Relaxed structures: GeO2

Superlattices of GeO2 and SiO2 were built with (001) interfaces. Each has n planes of Ge and then n of Si, and n was varied. Each stands free: its atoms and lattice relaxed, so the two kinds of layer share one in-plane lattice. The two pure crystals are given unstrained, in the same structure.

SiGeO4 (Cmmm), 1 + 1 superlattice, relaxed in PBE (Quantum ESPRESSO):
{"group": "Cmmm", "cell": {"a": 6.131, "b": 6.206, "c": 2.799}, "sites": [["Ge", "2c", 0, 0.5, 0.5], ["O", "4g", 0.2027, 0.5, 0], ["O", "4j", 0, 0.1846, 0.5], ["Si", "2a", 0, 0, 0]]}

SiGeO4 (P-421m), 2 + 2 superlattice, relaxed in PBE (Quantum ESPRESSO):
{"group": "P-42_1m", "cell": {"a": 4.358, "c": 5.607}, "sites": [["Ge", "2c", 0, 0.5, 0.6291], ["O", "4e", 0.1884, 0.6884, 0.3627], ["O", "4e", 0.1971, 0.6971, 0.8871], ["Si", "2c", 0, 0.5, 0.1205]]}
